V2CrB6 (P6/mmm)

The starting structure is a calculated one from the Alexandria database (agm005608510).

How was it computed?
PBEsol: plane-wave DFT (Quantum ESPRESSO), gave the structure
r2SCAN+SOC: meta-GGA DFT (VASP), at the PBEsol geometry
MACE-MPA-0: machine-learned potential, relaxed for itself
r2SCAN: meta-GGA DFT (GPAW), at the PBEsol geometry

Computing times, on virtual CPUs of a shared Intel Xeon server
Method | k-points | One run
PBEsol (Quantum ESPRESSO) | 7×7×10 | 81 s on 8 CPUs
r2SCAN (GPAW) | 7×7×10 | not given
r2SCAN+SOC (VASP) | 7×7×10 | not given
TM (VASP) | 7×7×10 | not given
MACE-MPA-0 | n/a | under 1 s on 1 CPU
PBEsol+DMFT (w2dynamics) | 16×10×10 | not given
One run is the wall time to compute the 9-atom cell from scratch, at fixed geometry with those k-points, plus any analysis of its bands, orbitals and charges, which differs between methods. DMFT's k-points and times are for primitive cells, which can have fewer atoms, and one run covers its bands and all the iterations of its loop.

The density of states is a broadened average over interpolated bands, and can be 20% or more from the value at the Fermi level itself. Bulk V2CrB6 was computed with parallel spins. At its relaxed geometry under PBEsol, the lower of two antiparallel starts ends within 15 meV per magnetic atom, so the true order is left open.

Where are the atoms?
The crystal is hexagonal, P6/mmm (No. 191), with a = 5.138 Å, c = 2.990 Å. Its sites are B 6k (0, 0.3322, 1/2); V 2c (1/3, 2/3, 0); Cr 1a (0, 0, 0).

What does the calculation predict?
Property | Method and value
Formation energy (eV/atom) | PBEsol gives −0.660, MACE-MPA-0 gives −0.630
Spin moment per atom (μB) | PBEsol gives 0.09, r2SCAN+SOC gives 0.15, r2SCAN gives 0.15
Volume per atom (Å³) | PBEsol gives 7.60, MACE-MPA-0 gives 7.69
Bulk modulus (GPa) | MACE-MPA-0 gives 313
Density of states at E_F (states/eV per atom) | PBEsol gives 0.47, r2SCAN+SOC gives 0.39, r2SCAN gives 0.39

It has no band gap in PBEsol, and the states at the Fermi level are mainly V d and Cr d. Dynamical mean-field theory (PBEsol+DMFT in w2dynamics; U = 4.5 eV and J = 0.7 eV on Cr d; U = 4.9 eV and J = 0.64 eV on V d) describes the paramagnet at 600 K. Such results depend on U and J. The paramagnet is a metal whose quasiparticles are damped, so its mass enhancement is rough. It has a mass enhancement of 1.6 and unscreened d moments of up to 0.7 μB.

What is known of its stability?
At 0 K, MACE-MPA-0 finds no imaginary vibration in a supercell of 72 atoms.